Relaxed structures: Ti4CN3

In Ti4CN3, one N atom in 12 (site 2 of 2) was replaced by B, O or S. All runs used one cell of 32 atoms, in which the atoms and the lattice relaxed.

B substituting for N (site 2 of 2) in Ti4CN3 (P4/mmm), 1 in 12, relaxed in PBE (Quantum ESPRESSO):
{"group": "I4mm", "cell": {"a": 6.056, "c": 17.133}, "sites": [["B", "2a", 0, 0, 0.3747], ["C", "8c", 0.2492, 0.2492, 0.0006], ["N", "2a", 0, 0, 0.1254], ["N", "2a", 0, 0, 0.6269], ["N", "2a", 0, 0, 0.8731], ["N", "4b", 0, 0.5, 0.1263], ["N", "4b", 0, 0.5, 0.3738], ["N", "8c", 0.2489, 0.2489, 0.7493], ["Ti", "2a", 0, 0, 0.2503], ["Ti", "2a", 0, 0, 0.5027], ["Ti", "2a", 0, 0, 0.7502], ["Ti", "2a", 0, 0, 0.9999], ["Ti", "4b", 0, 0.5, 0.2502], ["Ti", "4b", 0, 0.5, 0.4997], ["Ti", "8c", 0.2488, 0.2488, 0.876], ["Ti", "8c", 0.2495, 0.2495, 0.1233]]}

O substituting for N (site 2 of 2) in Ti4CN3 (P4/mmm), 1 in 12, relaxed in PBE (Quantum ESPRESSO):
{"group": "I4mm", "cell": {"a": 6.039, "c": 17.111}, "sites": [["C", "8c", 0.249, 0.249, 0.4998], ["N", "2a", 0, 0, 0.1254], ["N", "2a", 0, 0, 0.6248], ["N", "2a", 0, 0, 0.8742], ["N", "4b", 0, 0.5, 0.1266], ["N", "4b", 0, 0.5, 0.3745], ["N", "8c", 0.2484, 0.2484, 0.2503], ["O", "2a", 0, 0, 0.3725], ["Ti", "2a", 0, 0, 0.0038], ["Ti", "2a", 0, 0, 0.2434], ["Ti", "2a", 0, 0, 0.5048], ["Ti", "2a", 0, 0, 0.7464], ["Ti", "4b", 0, 0.5, 0.252], ["Ti", "4b", 0, 0.5, 0.4981], ["Ti", "8c", 0.2402, 0.2402, 0.8764], ["Ti", "8c", 0.2495, 0.2495, 0.6241]]}

S substituting for N (site 2 of 2) in Ti4CN3 (P4/mmm), 1 in 12, relaxed in PBE (Quantum ESPRESSO):
{"group": "I4mm", "cell": {"a": 6.11, "c": 17.275}, "sites": [["C", "8c", 0.2499, 0.2499, 0.5007], ["N", "2a", 0, 0, 0.1227], ["N", "2a", 0, 0, 0.6269], ["N", "2a", 0, 0, 0.8737], ["N", "4b", 0, 0.5, 0.1267], ["N", "4b", 0, 0.5, 0.3747], ["N", "8c", 0.2495, 0.2495, 0.2491], ["S", "2a", 0, 0, 0.3735], ["Ti", "2a", 0, 0, 0.0049], ["Ti", "2a", 0, 0, 0.2374], ["Ti", "2a", 0, 0, 0.5101], ["Ti", "2a", 0, 0, 0.7454], ["Ti", "4b", 0, 0.5, 0.2517], ["Ti", "4b", 0, 0.5, 0.4986], ["Ti", "8c", 0.2297, 0.2297, 0.8768], ["Ti", "8c", 0.2496, 0.2496, 0.6239]]}
